Relaxed structures: SnGe7Si2

One point defect at a time was put into SnGe7Si2: Ge-on-Si antisite (next to 3 Ge and 1 Sn); Sn vacancy; Ge-on-Sn antisite. The perfect cell has 40 atoms. Its lattice was held, and the atoms relaxed.

SnGe7Si2 (Cm), relaxed in r2SCAN:
{"group": "Cm", "cell": {"a": 6.995, "b": 4.036, "c": 16.702, "beta": 97.98}, "sites": [["Ge", "2a", 0.0989, 0.5, 0.7969], ["Ge", "2a", 0.1487, 0.5, 0.9459], ["Ge", "2a", 0.1998, 0, 0.5994], ["Ge", "2a", 0.2494, 0, 0.748], ["Ge", "2a", 0.3005, 0.5, 0.4014], ["Ge", "2a", 0.3502, 0.5, 0.5504], ["Ge", "2a", 0.4038, 0, 0.2115], ["Si", "2a", 0.4519, 0, 0.3556], ["Si", "2a", 0.4972, 0.5, 0.992], ["Sn", "2a", 0.0497, 0, 0.1489]]}

A neutral Ge-on-Si antisite (next to 3 Ge and 1 Sn) in SnGe7Si2 (Cm), 40-atom cell, relaxed in r2SCAN:
40
Lattice="-4.0402 -6.993 0.0028 8.0762 0.0024 -0.0028 -4.0445 -2.3351 16.5423" pbc="T T T"
Si -4.04 -6.993 0.138
Si -0.003 -6.992 0.137
Si -2.021 -3.498 0.137
Ge 2.017 -3.496 0.125
Ge -0.027 -4.676 0.908
Ge 4.062 -4.675 0.907
Ge 6.057 -1.164 0.895
Ge 2.018 -1.136 0.907
Ge -0.007 -4.665 3.369
Ge 4.04 -4.664 3.367
Ge 2.017 -1.16 3.367
Ge 6.055 -1.164 3.357
Ge -2.022 -5.828 4.189
Ge 2.016 -5.827 4.169
Ge -0.003 -2.331 4.169
Ge 4.037 -2.33 4.167
Ge -2.023 -5.829 6.641
Ge 2.015 -5.829 6.625
Ge -0.004 -2.331 6.625
Ge 4.036 -2.33 6.624
Ge -4.044 -6.995 7.442
Ge -0.002 -6.994 7.441
Ge -2.022 -3.496 7.441
Ge 2.016 -3.497 7.428
Ge -4.045 -6.996 9.905
Ge -0.004 -6.994 9.904
Ge -2.024 -3.497 9.904
Ge 2.015 -3.497 9.887
Si -6.063 -8.161 10.665
Si -2.025 -8.164 10.654
Si -4.047 -4.662 10.654
Si -0.001 -4.661 10.652
Ge -6.065 -8.162 13.046
Ge -2.027 -8.171 13.035
Ge -4.053 -4.66 13.035
Ge 0.002 -4.659 13.033
Sn -2.025 -5.83 14.037
Sn 2.013 -5.83 14.08
Sn -0.006 -2.333 14.08
Sn 4.034 -2.331 14.079

A neutral Ge-on-Si antisite (next to 3 Ge and 1 Sn) in SnGe7Si2 (Cm), 40-atom cell, relaxed in PBEsol:
40
Lattice="-4.0343 -6.9875 -0.0005 8.0684 0 0.0005 -4.0331 -2.3285 16.5267" pbc="T T T"
Si -4.033 -6.987 0.139
Si -0.001 -6.987 0.139
Si -2.017 -3.495 0.139
Ge 2.017 -3.494 0.131
Ge -0.026 -4.674 0.906
Ge 4.061 -4.674 0.906
Ge 6.051 -1.165 0.896
Ge 2.017 -1.134 0.906
Ge -0.005 -4.661 3.366
Ge 4.04 -4.661 3.366
Ge 2.017 -1.158 3.366
Ge 6.052 -1.164 3.357
Ge -2.017 -5.823 4.184
Ge 2.017 -5.824 4.162
Ge -0.001 -2.328 4.162
Ge 4.035 -2.328 4.163
Ge -2.017 -5.823 6.635
Ge 2.018 -5.824 6.618
Ge -0.001 -2.328 6.618
Ge 4.036 -2.328 6.619
Ge -4.036 -6.988 7.431
Ge 0.003 -6.988 7.431
Ge -2.017 -3.491 7.431
Ge 2.018 -3.493 7.417
Ge -4.035 -6.988 9.894
Ge 0.002 -6.988 9.894
Ge -2.016 -3.492 9.894
Ge 2.018 -3.493 9.876
Si -6.051 -8.152 10.647
Si -2.016 -8.157 10.637
Si -4.038 -4.655 10.637
Si 0.005 -4.655 10.637
Ge -6.051 -8.152 13.028
Ge -2.016 -8.162 13.017
Ge -4.043 -4.652 13.017
Ge 0.01 -4.652 13.017
Sn -2.016 -5.822 14.031
Sn 2.018 -5.824 14.079
Sn -0.001 -2.328 14.079
Sn 4.036 -2.328 14.079

A neutral Sn vacancy in SnGe7Si2 (Cm), 40-atom cell, relaxed in r2SCAN:
39
Lattice="-4.0402 -6.993 0.0028 8.0762 0.0024 -0.0028 -4.0445 -2.3351 16.5423" pbc="T T T"
Si -4.037 -6.999 0.076
Si -0.01 -6.996 0.074
Si -2.027 -3.5 0.1
Si 2.014 -3.49 0.074
Ge -0.01 -4.66 0.813
Ge 4.036 -4.66 0.814
Ge 6.054 -1.171 0.81
Ge 2.017 -1.166 0.873
Ge -0.017 -4.655 3.321
Ge 4.048 -4.654 3.321
Ge 6.055 -1.18 3.319
Ge 2.018 -1.165 3.352
Ge 2.015 -5.827 4.116
Ge -2.022 -5.821 4.162
Ge -0.007 -2.334 4.158
Ge 4.042 -2.334 4.159
Ge -2.023 -5.81 6.643
Ge 2.014 -5.828 6.6
Ge -0.018 -2.341 6.64
Ge 4.051 -2.34 6.641
Ge -4.045 -6.992 7.431
Ge -0.001 -6.991 7.431
Ge 2.016 -3.5 7.428
Ge -2.02 -3.497 7.535
Ge -4.053 -6.988 9.907
Ge 0.006 -6.987 9.907
Ge 2.017 -3.509 9.904
Ge -2.02 -3.496 10.059
Si -2.023 -8.159 10.656
Si -6.061 -8.114 10.76
Si -4.077 -4.684 10.755
Si 0.037 -4.685 10.757
Ge -2.025 -8.16 13.055
Ge -6.064 -7.682 13.174
Ge -4.458 -4.904 13.165
Ge 0.41 -4.904 13.171
Sn -2.025 -5.751 13.994
Sn -0.072 -2.372 13.992
Sn 4.101 -2.371 13.991

A neutral Sn vacancy in SnGe7Si2 (Cm), 40-atom cell, relaxed in PBEsol:
39
Lattice="-4.0343 -6.9875 -0.0005 8.0684 0 0.0005 -4.0331 -2.3285 16.5267" pbc="T T T"
Si -4.033 -6.991 0.069
Si -0.003 -6.989 0.071
Si 2.015 -3.491 0.07
Ge -0.043 -4.634 0.757
Ge 4.07 -4.637 0.762
Ge 6.05 -1.214 0.758
Ge 2.017 -1.165 0.871
Ge -0.021 -4.647 3.274
Ge 4.053 -4.648 3.276
Ge 6.051 -1.188 3.275
Ge 2.018 -1.164 3.357
Ge 2.016 -5.823 4.071
Ge -2.017 -5.808 4.155
Ge -0.012 -2.336 4.153
Ge 4.048 -2.337 4.156
Ge -2.017 -5.798 6.646
Ge 2.016 -5.824 6.568
Ge -0.022 -2.342 6.644
Ge 4.056 -2.341 6.647
Ge -4.043 -6.983 7.431
Ge 0.009 -6.982 7.435
Ge 2.017 -3.503 7.432
Ge -2.016 -3.493 7.577
Ge -4.055 -6.974 9.918
Ge 0.024 -6.974 9.923
Ge 2.018 -3.519 9.919
Ge -2.014 -3.492 10.115
Si -2.016 -8.151 10.647
Si -6.049 -8.1 10.809
Si -4.074 -4.681 10.803
Si 0.046 -4.682 10.81
Ge -2.017 -8.152 13.047
Ge -6.048 -7.514 13.226
Ge -4.581 -4.974 13.216
Ge 0.555 -4.974 13.227
Sn -2.013 -5.673 13.973
Sn -0.127 -2.402 13.976
Sn 4.166 -2.401 13.974
Si 2.012 -5.826 16.364

A neutral Ge-on-Sn antisite in SnGe7Si2 (Cm), 40-atom cell, relaxed in r2SCAN:
40
Lattice="-4.0402 -6.993 0.0028 8.0762 0.0024 -0.0028 -4.0445 -2.3351 16.5423" pbc="T T T"
Si -4.043 -6.992 0.129
Si -0.001 -6.991 0.127
Si 2.018 -3.498 0.126
Ge 4.054 -4.65 0.849
Ge 6.057 -1.184 0.848
Ge -0.019 -4.651 0.851
Ge 2.018 -1.165 0.892
Ge -0.017 -4.654 3.328
Ge 4.05 -4.653 3.326
Ge 6.055 -1.181 3.325
Ge 2.017 -1.166 3.365
Ge 2.016 -5.827 4.118
Ge -2.022 -5.822 4.173
Ge -0.007 -2.334 4.172
Ge 4.041 -2.333 4.17
Ge -2.023 -5.821 6.64
Ge 2.015 -5.827 6.593
Ge -0.01 -2.336 6.638
Ge 4.041 -2.335 6.637
Ge -4.048 -6.991 7.437
Ge 0.001 -6.99 7.436
Ge 2.016 -3.503 7.435
Ge -2.022 -3.498 7.492
Ge -4.049 -6.992 9.908
Ge -0.001 -6.991 9.906
Ge 2.014 -3.503 9.905
Ge -2.024 -3.499 9.983
Si -2.025 -8.16 10.656
Si -6.063 -8.138 10.709
Si -4.062 -4.676 10.708
Si 0.015 -4.674 10.706
Ge -2.027 -8.161 13.04
Ge -6.065 -8.064 13.111
Ge -4.128 -4.714 13.11
Ge 0.078 -4.713 13.108
Sn -2.025 -5.831 14.077
Ge 2.013 -5.828 14.06
Sn -0.005 -2.333 14.076
Sn 4.032 -2.331 14.074
Si 2.011 -5.829 16.523

A neutral Ge-on-Sn antisite in SnGe7Si2 (Cm), 40-atom cell, relaxed in PBEsol:
40
Lattice="-4.0343 -6.9875 -0.0005 8.0684 0 0.0005 -4.0331 -2.3285 16.5267" pbc="T T T"
Si -4.036 -6.986 0.128
Si 0.002 -6.986 0.128
Si 2.017 -3.496 0.128
Ge -0.019 -4.647 0.847
Ge 4.053 -4.647 0.848
Ge 6.051 -1.186 0.848
Ge 2.017 -1.165 0.891
Ge -0.015 -4.649 3.323
Ge 4.049 -4.649 3.323
Ge 6.052 -1.182 3.323
Ge 2.017 -1.164 3.364
Ge 2.017 -5.823 4.109
Ge -2.017 -5.816 4.168
Ge -0.005 -2.332 4.168
Ge 4.04 -2.332 4.168
Ge -2.017 -5.814 6.633
Ge 2.018 -5.823 6.583
Ge -0.007 -2.333 6.634
Ge 4.042 -2.333 6.634
Ge -4.04 -6.984 7.426
Ge 0.006 -6.984 7.426
Ge 2.018 -3.5 7.426
Ge -2.017 -3.493 7.487
Ge -4.039 -6.984 9.895
Ge 0.006 -6.984 9.896
Ge 2.018 -3.5 9.896
Ge -2.016 -3.493 9.977
Si -2.016 -8.152 10.639
Si -6.051 -8.129 10.694
Si -4.053 -4.669 10.694
Si 0.02 -4.669 10.694
Ge -2.016 -8.151 13.023
Ge -6.05 -8.053 13.094
Ge -4.119 -4.707 13.094
Ge 0.086 -4.707 13.094
Sn -2.016 -5.821 14.07
Ge 2.018 -5.822 14.057
Sn 0 -2.329 14.07
Sn 4.036 -2.329 14.07
Si 2.018 -5.822 16.51
